Relaxed structures: W3MoS4Se4

One point defect at a time was put into W3MoS4Se4: Se vacancy (site 4 of 4); Se interstitial. The perfect cell has 24 atoms. Its lattice was held, and the atoms relaxed.

W3MoS4Se4 (P1), relaxed in PBE+D3(BJ) (VASP):
24
Lattice="1.1571 -3.2172 -5.4452 1.1571 3.2172 -5.4452 11.622 -1.6086 5.3145" pbc="T T T"
Se 3.383 0 -8.763
W 4.685 0 -6.594
Se 2.805 -1.608 -6.05
Se 2.805 1.609 -6.05
Se 9.009 0 -5.679
S 5.995 -1.608 -5.363
W 10.462 -1.609 -4.375
W 4.1 -1.608 -3.873
W 4.1 1.609 -3.873
Se 2.226 0 -3.318
S 8.56 -1.609 -2.919
S 8.56 1.608 -2.919
S 5.418 -3.217 -2.649
S 5.418 0 -2.649
S 11.61 -1.609 -2.271
Mo 9.901 -3.218 -1.726
Mo 9.901 0 -1.726
W 3.527 0 -1.149
Se 7.852 0 -0.234
S 4.837 -1.608 0.082
Se 11.161 -3.218 0.47
Se 11.161 0 0.47
W 9.305 -1.609 1.071
S 10.453 -1.609 3.174

A neutral Se vacancy (site 4 of 4) in W3MoS4Se4 (P1), 24-atom cell, relaxed in PBE+D3(BJ) (VASP):
23
Lattice="1.1571 -3.2172 -5.4452 1.1571 3.2172 -5.4452 11.622 -1.6086 5.3145" pbc="T T T"
W 4.695 0 -6.703
Se 2.807 -1.614 -6.08
Se 2.807 1.614 -6.08
Se 9.013 0.001 -5.655
S 5.959 -1.573 -5.377
W 10.462 -1.609 -4.35
W 4.088 -1.678 -3.86
W 4.088 1.678 -3.86
Se 2.228 0 -3.336
S 8.564 -1.608 -2.892
S 8.568 1.608 -2.896
S 5.47 -3.217 -2.664
S 5.396 0 -2.718
S 11.612 -1.609 -2.248
Mo 9.907 -3.218 -1.7
Mo 9.907 0 -1.7
W 3.523 0 -1.175
Se 7.853 -0.001 -0.211
S 4.802 -1.644 0.068
Se 11.168 -3.224 0.499
Se 11.168 0.006 0.499
W 9.313 -1.609 1.093
S 10.457 -1.609 3.197

A neutral Se interstitial in W3MoS4Se4 (P1), 24-atom cell, relaxed in PBE+D3(BJ) (VASP):
25
Lattice="1.1571 -3.2172 -5.4452 1.1571 3.2172 -5.4452 11.622 -1.6086 5.3145" pbc="T T T"
Se 3.896 0.06 -9.606
W 5.234 0.035 -7.442
Se 3.348 -1.56 -6.892
S 6.528 -1.524 -6.184
Se 8.611 0.03 -4.776
W 4.628 -1.542 -4.704
W 4.662 1.676 -4.662
Se 2.772 0.077 -4.123
S 5.939 -3.138 -3.472
W 10.021 -1.607 -3.541
S 5.963 0.052 -3.487
S 8.14 1.608 -2.06
S 8.145 -1.602 -2.039
W 4.136 0.11 -1.986
S 10.969 -1.635 -1.407
Se 2.374 -1.479 -1.424
Se 12.994 -0.876 -1.378
Mo 9.43 -3.258 -0.832
S 5.357 -1.558 -0.765
Mo 9.437 0.04 -0.826
Se 7.448 -0.011 0.663
Se 10.759 -3.229 1.346
Se 10.769 0.017 1.352
W 8.915 -1.6 1.964
S 10.027 -1.604 4.081
